Hg2GeSiAs4 (I-42m)

This crystal was modelled from Zn2GeSiAs4 (I-42m) by replacing Zn by Cd, then replacing Cd by Hg.

Method
r2SCAN: meta-GGA DFT (our DFT code), gave the structure
HSE06: hybrid DFT (our DFT code), relaxed for itself
PBEsol: plane-wave DFT (our DFT code), relaxed for itself
PET-MAD-S 1.6: machine-learned potential, relaxed for itself

Computing times, on virtual CPUs of a shared AMD EPYC server
Method | k-points | One run
r2SCAN (our DFT code) | 9×9×9 | 2.8 min on 1 CPU
PBEsol (our DFT code) | 9×9×9 | 1.9 min on 1 CPU
r2SCAN+SOC (our DFT code) | 9×9×9 | 2 min on 4 CPUs
HSE06 (our DFT code) | 9×9×9 | 82 s on 16 CPUs
PET-MAD-S 1.6 | n/a | under 1 s on 1 CPU
One run is the wall time to compute the 8-atom cell from scratch, at fixed geometry with those k-points, plus any analysis of its bands, orbitals and charges, which differs between methods.

HSE06 tends to make a metal's bands too wide and its moments too large, so a GGA is often nearer to measurement. The density of states is a broadened average over interpolated bands, and can be 20% or more from the value at the Fermi level itself.

Structure
The crystal is tetragonal (I-42m). Its primitive cell in extended XYZ format, in Å:
8
Lattice="-2.85 2.85 6.1362 2.85 -2.85 6.1362 2.85 2.85 -6.1362" pbc="T T T"
Si 0 0 6.136
Hg 2.85 0 3.068
Hg 0 2.85 3.068
Ge 0 0 0
As 1.382 -1.382 4.737
As 1.468 1.468 1.399
As -1.382 1.382 4.737
As 1.382 1.382 7.535

Stability
At 0 K, PBEsol finds no imaginary vibration at the zone centre. In r2SCAN it is unstable against its elements.

Properties
Property | Method and value
Formation energy (eV/atom) | r2SCAN gives 0.047, HSE06 gives 0.023, PBEsol gives 0.080, PET-MAD-S 1.6 gives 0.028
Volume per atom (Å³) | r2SCAN gives 24.92, HSE06 gives 24.84, PBEsol gives 24.70, PET-MAD-S 1.6 gives 24.93
Bulk modulus (GPa) | PET-MAD-S 1.6 gives 65
Density of states at E_F (states/eV per atom) | r2SCAN gives 0.15, HSE06 gives 0.06, PBEsol gives 0.22
Highest phonon at Γ (cm⁻¹) | r2SCAN gives 369, PET-MAD-S 1.6 gives 366

It has no band gap in r2SCAN. It has none in HSE06 either. BEEF-vdW in the program VASP disagrees on the volume per atom, giving 26.70 Å³.